Relaxed structures: WSTe

In a sheet of WSTe, a fraction x of the W atoms was replaced by Mo. Every composition used one cell of 12 atoms with 4 of these sites, and the atoms and the in-plane lattice relaxed.

A sheet of MoW3S4Te4, relaxed in r2SCAN (VASP):
12
Lattice="6.7312 0 0 -3.3656 5.8294 0 0 0 16.4051" pbc="T T F"
Te 0 1.942 6.522
Te 3.366 1.943 6.536
Te -1.684 4.859 6.522
Te 1.684 4.859 6.522
Mo 0 0 8.399
W -1.673 2.92 8.42
W 1.673 2.92 8.42
W 0 5.818 8.42
S 0 1.949 9.884
S 3.366 1.943 9.882
S -1.678 4.855 9.884
S 1.678 4.855 9.884

A sheet of MoW3S4Te4, relaxed in PBE (GPAW):
12
Lattice="6.725 0 0 -3.3625 5.824 0 0 0 16.4051" pbc="T T F"
Te 0 1.939 6.508
Te 3.363 1.941 6.519
Te -1.684 4.855 6.508
Te 1.684 4.855 6.508
Mo 0 0 8.4
W -1.673 2.917 8.422
W 1.673 2.917 8.422
W 0 5.814 8.422
S 0 1.945 9.896
S 3.363 1.941 9.897
S -1.678 4.852 9.896
S 1.678 4.852 9.896

A sheet of Mo3WS4Te4, relaxed in r2SCAN (VASP):
12
Lattice="6.735 0 0 -3.3675 5.8327 0 0 0 16.3985" pbc="T T F"
Te 0 1.944 6.528
Te 3.368 1.944 6.528
Te -1.684 4.861 6.515
Te 1.684 4.861 6.528
Mo -1.684 2.926 8.405
W 1.684 2.916 8.43
Mo -3.359 5.828 8.405
Mo -0.008 5.828 8.405
S 0.006 1.948 9.877
S 3.362 1.948 9.877
S -1.684 4.861 9.876
S 1.684 4.854 9.877

A sheet of Mo3WS4Te4, relaxed in PBE (GPAW):
12
Lattice="6.7257 0 0 -3.3629 5.8246 0 0 0 16.3985" pbc="T T F"
Te -0.001 1.941 6.514
Te 3.364 1.941 6.514
Te -1.681 4.854 6.504
Te 1.681 4.855 6.514
Mo -1.681 2.921 8.407
W 1.681 2.912 8.432
Mo -3.355 5.82 8.407
Mo -0.007 5.82 8.407
S 0.004 1.944 9.889
S 3.359 1.944 9.889
S 1.681 4.85 9.889
S -1.681 4.854 9.886

A sheet of MoSTe, relaxed in r2SCAN (VASP):
12
Lattice="6.7341 0 0 -3.3671 5.8319 0 0 0 16.3952" pbc="T T F"
Te 0 1.944 6.524
Te 3.367 1.944 6.524
Te -1.684 4.86 6.524
Te 1.684 4.86 6.524
Mo 0 0 8.41
Mo 3.367 0 8.41
Mo -1.684 2.916 8.41
Mo 1.684 2.916 8.41
S 0 1.944 9.874
S 3.367 1.944 9.874
S -1.684 4.86 9.874
S 1.684 4.86 9.874
